Relaxed structures: Ba2AgIn2

Films of Ba2AgIn2 with (010) faces were cut to different thicknesses. Each has the bulk's composition, and bare surfaces. Indices refer to the conventional cell of the ordered crystal (C2/m). The in-plane lattice was held at the bulk's, and all atoms relaxed.

The (010) surface of Ba2AgIn2 (C2/m), 5.2 Å film, relaxed in PBEsol:
20
Lattice="10.2111 -0.0069 0 -4.5626 11.6737 0 0 0 15.6104" pbc="T T F"
Ba 8.6 3.377 5.926
Ba -2.952 8.29 5.926
Ba 4.302 3.994 6.153
Ba 1.346 7.673 6.153
In 6.221 0.89 6.709
In -0.572 10.777 6.709
Ag 1.409 2.915 7.071
Ag 4.24 8.752 7.071
In 1.387 0.214 7.341
In 4.262 11.453 7.341
In 6.543 5.616 8.27
In -0.895 6.05 8.27
Ag 6.521 2.915 8.54
Ag -0.873 8.752 8.54
In 1.709 4.94 8.901
In 3.939 6.727 8.901
Ba 3.627 1.836 9.457
Ba 2.021 9.83 9.457
Ba -0.67 2.453 9.684
Ba 6.319 9.213 9.684

The (010) surface of Ba2AgIn2 (C2/m), 7.8 Å film, relaxed in PBEsol:
30
Lattice="10.2111 -0.0069 0 -4.5626 11.6737 0 0 0 18.2207" pbc="T T F"
Ba 8.89 2.836 5.31
Ba -3.241 8.831 5.31
In 1.352 0.529 6.319
In 4.297 11.138 6.319
Ba 4.54 4.389 6.545
Ba 1.109 7.278 6.545
In 6.224 1.077 6.615
In -0.575 10.59 6.615
Ag 1.481 3.242 6.897
Ag 4.167 8.425 6.897
Ba 3.363 1.297 9.11
Ba -0.81 2.239 9.11
Ag 6.271 2.581 9.11
In 1.718 4.871 9.11
In 6.637 5.365 9.11
In -0.988 6.302 9.11
In 3.93 6.796 9.11
Ag -0.622 9.086 9.11
Ba 6.459 9.428 9.11
Ba 2.286 10.369 9.11
Ag 1.481 3.242 11.324
Ag 4.167 8.425 11.324
In 6.224 1.077 11.605
In -0.575 10.59 11.605
Ba 4.54 4.389 11.676
Ba 1.109 7.278 11.676
In 1.352 0.529 11.902
In 4.297 11.138 11.902
Ba 8.89 2.836 12.911
Ba -3.241 8.831 12.911

The (010) surface of Ba2AgIn2 (C2/m), 10.4 Å film, relaxed in PBEsol:
40
Lattice="10.2111 -0.0069 0 -4.5626 11.6737 0 0 0 20.8311" pbc="T T F"
Ba 8.567 3.549 6.262
Ba -2.919 8.118 6.262
In 1.393 0.323 6.397
In 4.255 11.344 6.397
Ba 4.355 4.197 6.452
Ba 1.293 7.47 6.452
In 6.205 1.032 6.631
In -0.557 10.635 6.631
Ag 1.473 3.005 6.974
Ag 4.176 8.662 6.974
In 6.57 5.368 8.77
In -0.921 6.298 8.77
Ag 6.48 2.554 9.086
In 1.632 4.724 9.144
In 4.017 6.943 9.144
Ag -0.831 9.113 9.086
Ba 3.478 1.333 9.249
Ba 2.17 10.334 9.249
Ba -0.542 1.729 9.325
Ba 6.191 9.938 9.325
Ba 8.472 4.101 11.506
Ba -2.823 7.566 11.506
Ba 4.451 4.497 11.582
Ba 1.197 7.17 11.582
In 6.298 1.106 11.687
Ag 1.45 3.276 11.745
Ag 4.198 8.391 11.745
In -0.65 10.561 11.687
In 1.36 0.462 12.061
In 4.289 11.205 12.061
Ag 6.457 2.825 13.857
Ag -0.809 8.841 13.857
In 1.725 4.798 14.201
In 3.924 6.869 14.201
Ba 3.575 1.633 14.379
In 6.536 5.507 14.434
In -0.888 6.16 14.434
Ba 2.074 10.034 14.379
Ba -0.638 2.281 14.569
Ba 6.286 9.386 14.569
